Relaxed structures: AgCrHfS4

A uniaxial stress strained AgCrHfS4 along [100]. Positive strain is tensile. Indices refer to the conventional cell of the ordered crystal (P2/m). The atoms and the rest of the lattice relaxed, so that the only stress is the imposed one.

AgCrHfS4 (P2/m), spin-polarized, relaxed in PBEsol (VASP):
{"group": "P2/m", "cell": {"a": 6.006, "b": 3.538, "c": 6.354, "beta": 91.15}, "sites": [["Ag", "1g", 0.5, 0, 0.5], ["Cr", "1d", 0.5, 0, 0], ["Hf", "1b", 0, 0.5, 0], ["S", "2m", 0.1789, 0, 0.2267], ["S", "2n", 0.344, 0.5, 0.7832]]}

AgCrHfS4 (P2/m), -0.8% uniaxial strain along [100], spin-polarized, relaxed in PBEsol (VASP):
{"group": "P2/m", "cell": {"a": 5.958, "b": 3.543, "c": 6.374, "beta": 91.2}, "sites": [["Ag", "1g", 0.5, 0, 0.5], ["Cr", "1d", 0.5, 0, 0], ["Hf", "1b", 0, 0.5, 0], ["S", "2m", 0.1783, 0, 0.2268], ["S", "2n", 0.3448, 0.5, 0.7831]]}

AgCrHfS4 (P2/m), +0.8% uniaxial strain along [100], spin-polarized, relaxed in PBEsol (VASP):
{"group": "P2/m", "cell": {"a": 6.054, "b": 3.533, "c": 6.333, "beta": 91.1}, "sites": [["Ag", "1g", 0.5, 0, 0.5], ["Cr", "1d", 0.5, 0, 0], ["Hf", "1b", 0, 0.5, 0], ["S", "2m", 0.1796, 0, 0.2266], ["S", "2n", 0.3433, 0.5, 0.7833]]}

AgCrHfS4 (P2/m), +1.6% uniaxial strain along [100], spin-polarized, relaxed in PBEsol (VASP):
{"group": "P2/m", "cell": {"a": 6.102, "b": 3.528, "c": 6.311, "beta": 91.05}, "sites": [["Ag", "1g", 0.5, 0, 0.5], ["Cr", "1d", 0.5, 0, 0], ["Hf", "1b", 0, 0.5, 0], ["S", "2m", 0.1801, 0, 0.2264], ["S", "2n", 0.3426, 0.5, 0.7833]]}

AgCrHfS4 (P2/m), +1.6% uniaxial strain along [100], other dimensions held, spin-polarized, relaxed in PBEsol (VASP):
{"group": "P2/m", "cell": {"a": 6.102, "b": 3.538, "c": 6.354, "beta": 91.17}, "sites": [["Ag", "1g", 0.5, 0, 0.5], ["Cr", "1d", 0.5, 0, 0], ["Hf", "1b", 0, 0.5, 0], ["S", "2m", 0.1809, 0, 0.2247], ["S", "2n", 0.3426, 0.5, 0.7844]]}
